Magnetic moments of KSrVO4 (P212121)

The starting structure is Materials Project mp-556966.

VASP relaxed the atoms and the lattice in PBE+U, with PBE PAW potentials (O, K_sv, V_pv, Sr_sv), a 520 eV cutoff, Gaussian smearing of 0.05 eV, U = 3.25 eV on V d and 4×3×2 k-points along the computed cell's own vectors. r2SCAN was run once at that geometry, with no U, from the same starting spins. The spins are collinear and spin–orbit coupling is left out, so no moment has an orbital part. An atom's moment is the part within a sphere round it, so the atoms' moments needn't add up to the cell's.

Computing times, on virtual CPUs of a shared Intel Xeon server
Method | k-points | Work | Runs | Total CPU time
PBE+U (VASP) | 4×3×2 | 1 cell of 28 atoms, relaxed | 4 | 2.7 h
r2SCAN (VASP) | 4×3×2 | 1 cell of 28 atoms, fixed geometry | 1 | 72 min
A total includes any relaxation, mostly from another method's geometry, and further runs for band edges, spin states, other properties or references, whose cells and meshes can differ.

The PBE+U formation energy is against the pure elements, each relaxed by the same method but with no U on V. It includes the fitted corrections of Wang et al. (2021) that the Materials Project uses: −0.687 eV for each O and −1.700 eV for each V. In a test on known compounds, such values lay typically 0.05 eV per atom from measured enthalpies, and over 0.18 in one case of ten. It doesn't show whether the crystal is stable against other compounds.

Net spin moment of the 28-atom cell: PBE+U gives 0.00 μB, r2SCAN gives 0.01 μB
Formation energy: PBE+U gives −2.795 eV/atom
Volume: PBE+U gives 16.20 Å³ per atom

In PBE+U the state given has no atom with a moment of 0.1 μB or more, and a gap at the computed k-points. Its spins started with sizes of 3 μB on V. The crystal was first relaxed from a start with parallel spins, and two other patterns of signs were then tried at that geometry. Both ended with much the same moments as the first. An order that wasn't tried may lie lower. The relaxation kept the symmetry of the atoms and their starting spins. Any distortions of under 0.02 Å were then averaged out.

The crystal is orthorhombic (P212121). Its 28-atom cell in extended XYZ format, in Å:
28
Lattice="5.9408 0 0 0 7.5667 0 0 0 10.0902" pbc="T T T"
O 3.012 7.002 0.716
O 1.461 4.196 1.772
O 1.51 3.371 6.817
O 0.448 1.913 0.6
O 4.431 7.154 8.318
O 3.418 1.87 9.49
O 4.547 3.858 1.731
O 1.577 7.492 8.359
O 5.9 0.564 5.762
O 4.48 0.412 3.273
O 0.041 4.348 9.374
O 2.929 3.219 4.329
O 1.394 0.075 3.314
O 2.523 5.654 5.645
O 4.364 3.709 6.776
O 5.493 5.696 4.445
K 2.856 0.671 5.807
K 3.084 4.455 9.328
K 0.114 6.895 0.762
K 5.827 3.112 4.283
V 2.865 3.978 5.903
V 0.106 3.589 0.858
V 5.835 7.372 4.187
V 3.076 0.195 9.232
Sr 5.818 1.905 8.077
Sr 2.848 1.878 2.014
Sr 3.093 5.662 3.032
Sr 0.123 5.688 7.059

Spin moments in μB, in the same order of atoms:
PBE+U: 0.00 0.00 0.00 0.00 0.00 0.00 0.00 0.00 0.00 0.00 0.00 0.00 0.00 0.00 0.00 0.00 0.00 0.00 0.00 0.00 0.00 0.00 0.00 0.00 0.00 0.00 0.00 0.00
r2SCAN: 0.00 0.00 0.00 0.00 0.00 0.00 0.00 0.00 0.00 0.00 0.00 0.00 0.00 0.00 0.00 0.00 0.00 0.00 0.00 0.00 0.00 0.00 0.00 0.00 0.00 0.00 0.00 0.00

The measured lattice constant a is 5.865 Å (Azrour et al., 2000), while PBE+U gives 5.941 Å. The measured lattice constant b is 7.491 Å (Azrour et al., 2000), while PBE+U gives 7.567 Å. The measured lattice constant c is 10.021 Å (Azrour et al., 2000), while PBE+U gives 10.090 Å.